Relaxed structures: Cu2CdO4

One point defect at a time was put into Cu2CdO4: Cu vacancy; Cd vacancy. The perfect cell has 28 atoms. Its lattice was held, and the atoms relaxed.

A neutral Cu vacancy in Cu2CdO4 (I41/amd), 28-atom cell, spin-polarized, relaxed in LDA (VASP):
27
Lattice="2.7145 2.7145 -5.5068 2.7145 2.7145 5.5068 5.429 -5.429 0" pbc="T T T"
Cu 5.429 -1.357 -4.13
O 4.204 0.004 -4.101
Cd 7.982 -0.2 -2.583
Cd 2.723 0.287 -2.493
O 5.765 1.313 -2.01
O 5.444 -3.91 -1.5
O 5.425 -1.525 -1.52
Cu 4.072 -2.715 -1.377
Cu 6.734 -2.699 -1.049
O 7.808 -1.313 -0.744
O 2.489 1.449 -0.636
Cd 5.42 5.142 -0.26
Cd 5.59 0.2 -0.171
O 3.943 -2.754 1.168
O 3.944 -0.007 1.227
O 9.368 -0.004 1.348
Cu 2.74 -1.379 1.379
Cu 8.119 -1.335 1.374
O 1.482 -0.071 1.38
Cu 2.715 1.357 1.377
O 3.947 2.786 1.373
O 6.914 -2.707 1.526
O 6.915 0.04 1.586
O 2.94 1.265 3.39
Cu 4.124 -0.016 3.803
O 5.433 -1.19 4.274
O 5.414 1.196 4.253

A neutral Cd vacancy in Cu2CdO4 (I41/amd), 28-atom cell, spin-polarized, relaxed in LDA (VASP):
{"group": "C222", "cell": {"a": 7.678, "b": 11.014, "c": 7.678}, "sites": [["Cd", "2c", 0, 0.5, 0.5], ["Cd", "4k", 0.25, 0.25, 0.7534], ["Cu", "8l", 0.1236, 0.1261, 0.3724], ["Cu", "8l", 0.1274, 0.3714, 0.124], ["O", "8l", 0.1082, 0.3891, 0.8884], ["O", "8l", 0.1122, 0.1116, 0.6082], ["O", "8l", 0.1402, 0.1487, 0.1406], ["O", "8l", 0.1405, 0.3615, 0.3608]]}
